Relaxed structures: BaPb3O4

A uniaxial stress strained BaPb3O4 along [100]. Positive strain is tensile. Indices refer to the conventional cell of the ordered crystal (I4mm). On the tetragonal axes of the simpler crystal in which Ba and Pb aren't told apart, [100] is of the type <110>. The atoms and the rest of the lattice relaxed, so that the only stress is the imposed one.

BaPb3O4 (I4mm), relaxed in r2SCAN (doubtful: two programs disagree under PBEsol):
{"group": "I4mm", "cell": {"a": 5.855, "c": 9.982}, "sites": [["Ba", "2a", 0, 0, 0.8833], ["O", "8c", 0.2408, 0.2408, 0.2448], ["Pb", "2a", 0, 0, 0.3599], ["Pb", "4b", 0, 0.5, 0.1388]]}

BaPb3O4 (I4mm), relaxed in r2SCAN+rVV10 (doubtful: it relaxed to a cell whose proportions differ from the given one's by over 8%):
{"group": "I4mm", "cell": {"a": 5.893, "c": 9.175}, "sites": [["Ba", "2a", 0, 0, 0.3921], ["O", "8c", 0.2396, 0.2396, 0.7437], ["Pb", "2a", 0, 0, 0.8695], ["Pb", "4b", 0, 0.5, 0.1318]]}

BaPb3O4 (I4mm), -0.75% uniaxial strain along [100], relaxed in r2SCAN:
{"group": "Imm2", "cell": {"a": 5.81, "b": 5.845, "c": 10.102}, "sites": [["Ba", "2a", 0, 0, 0.8829], ["O", "8e", 0.2413, 0.241, 0.2449], ["Pb", "2a", 0, 0, 0.3591], ["Pb", "2b", 0, 0.5, 0.1392], ["Pb", "2b", 0, 0.5, 0.6392]]}

BaPb3O4 (I4mm), -0.75% uniaxial strain along [100], relaxed in PBEsol:
{"group": "Imm2", "cell": {"a": 5.829, "b": 5.862, "c": 9.6}, "sites": [["Ba", "2a", 0, 0, 0.3853], ["O", "8e", 0.2414, 0.2411, 0.7449], ["Pb", "2a", 0, 0, 0.8649], ["Pb", "2b", 0, 0.5, 0.135], ["Pb", "2b", 0, 0.5, 0.6351]]}

BaPb3O4 (I4mm), -0.75% uniaxial strain along [100], relaxed in r2SCAN+rVV10:
{"group": "Imm2", "cell": {"a": 5.849, "b": 5.879, "c": 9.294}, "sites": [["Ba", "2a", 0, 0, 0.8916], ["O", "8e", 0.24, 0.2398, 0.2438], ["Pb", "2a", 0, 0, 0.3685], ["Pb", "2b", 0, 0.5, 0.1323], ["Pb", "2b", 0, 0.5, 0.6323]]}

BaPb3O4 (I4mm), +0.75% uniaxial strain along [100], relaxed in r2SCAN:
{"group": "Imm2", "cell": {"a": 5.864, "b": 5.898, "c": 9.867}, "sites": [["Ba", "2a", 0, 0, 0.1163], ["O", "8e", 0.2407, 0.2404, 0.7553], ["Pb", "2a", 0, 0, 0.6393], ["Pb", "2b", 0, 0.5, 0.3617], ["Pb", "2b", 0, 0.5, 0.8616]]}

BaPb3O4 (I4mm), +0.75% uniaxial strain along [100], relaxed in PBEsol:
{"group": "Imm2", "cell": {"a": 5.885, "b": 5.917, "c": 9.355}, "sites": [["Ba", "2a", 0, 0, 0.1138], ["O", "8e", 0.2408, 0.2405, 0.7553], ["Pb", "2a", 0, 0, 0.6332], ["Pb", "2b", 0, 0.5, 0.3659], ["Pb", "2b", 0, 0.5, 0.8659]]}

BaPb3O4 (I4mm), +0.75% uniaxial strain along [100], relaxed in r2SCAN+rVV10:
{"group": "Imm2", "cell": {"a": 5.907, "b": 5.937, "c": 9.051}, "sites": [["Ba", "2a", 0, 0, 0.1074], ["O", "8e", 0.2394, 0.2391, 0.7564], ["Pb", "2a", 0, 0, 0.6294], ["Pb", "2b", 0, 0.5, 0.3687], ["Pb", "2b", 0, 0.5, 0.8687]]}

BaPb3O4 (I4mm), +1.5% uniaxial strain along [100], relaxed in r2SCAN (doubtful: two programs disagree under PBEsol):
{"group": "Imm2", "cell": {"a": 5.875, "b": 5.942, "c": 9.748}, "sites": [["Ba", "2a", 0, 0, 0.6159], ["O", "8e", 0.2406, 0.24, 0.2554], ["Pb", "2a", 0, 0, 0.1384], ["Pb", "2b", 0, 0.5, 0.362], ["Pb", "2b", 0, 0.5, 0.8621]]}

BaPb3O4 (I4mm), +1.5% uniaxial strain along [100], relaxed in PBEsol (doubtful: two programs disagree under PBEsol):
{"group": "Imm2", "cell": {"a": 5.898, "b": 5.961, "c": 9.227}, "sites": [["Ba", "2a", 0, 0, 0.1133], ["O", "8e", 0.2406, 0.2401, 0.7554], ["Pb", "2a", 0, 0, 0.6322], ["Pb", "2b", 0, 0.5, 0.3664], ["Pb", "2b", 0, 0.5, 0.8664]]}

BaPb3O4 (I4mm), +1.5% uniaxial strain along [100], relaxed in r2SCAN+rVV10:
{"group": "Imm2", "cell": {"a": 5.922, "b": 5.981, "c": 8.93}, "sites": [["Ba", "2a", 0, 0, 0.107], ["O", "8e", 0.2391, 0.2386, 0.7566], ["Pb", "2a", 0, 0, 0.6284], ["Pb", "2b", 0, 0.5, 0.3692], ["Pb", "2b", 0, 0.5, 0.8692]]}

BaPb3O4 (I4mm), +1.5% uniaxial strain along [100], other dimensions held, relaxed in r2SCAN:
{"group": "Imm2", "cell": {"a": 5.854, "b": 5.942, "c": 9.986}, "sites": [["Ba", "2a", 0, 0, 0.6184], ["O", "8e", 0.2409, 0.2402, 0.2551], ["Pb", "2a", 0, 0, 0.141], ["Pb", "2b", 0, 0.5, 0.3601], ["Pb", "2b", 0, 0.5, 0.8602]]}

BaPb3O4 (I4mm), +1.5% uniaxial strain along [100], other dimensions held, relaxed in PBEsol:
{"group": "Imm2", "cell": {"a": 5.873, "b": 5.961, "c": 9.479}, "sites": [["Ba", "2a", 0, 0, 0.6161], ["O", "8e", 0.2411, 0.2404, 0.2551], ["Pb", "2a", 0, 0, 0.1352], ["Pb", "2b", 0, 0.5, 0.3642], ["Pb", "2b", 0, 0.5, 0.8642]]}

BaPb3O4 (I4mm), +1.5% uniaxial strain along [100], other dimensions held, relaxed in r2SCAN+rVV10:
{"group": "Imm2", "cell": {"a": 5.893, "b": 5.981, "c": 9.174}, "sites": [["Ba", "2a", 0, 0, 0.1095], ["O", "8e", 0.2397, 0.2389, 0.7562], ["Pb", "2a", 0, 0, 0.6315], ["Pb", "2b", 0, 0.5, 0.3671], ["Pb", "2b", 0, 0.5, 0.867]]}
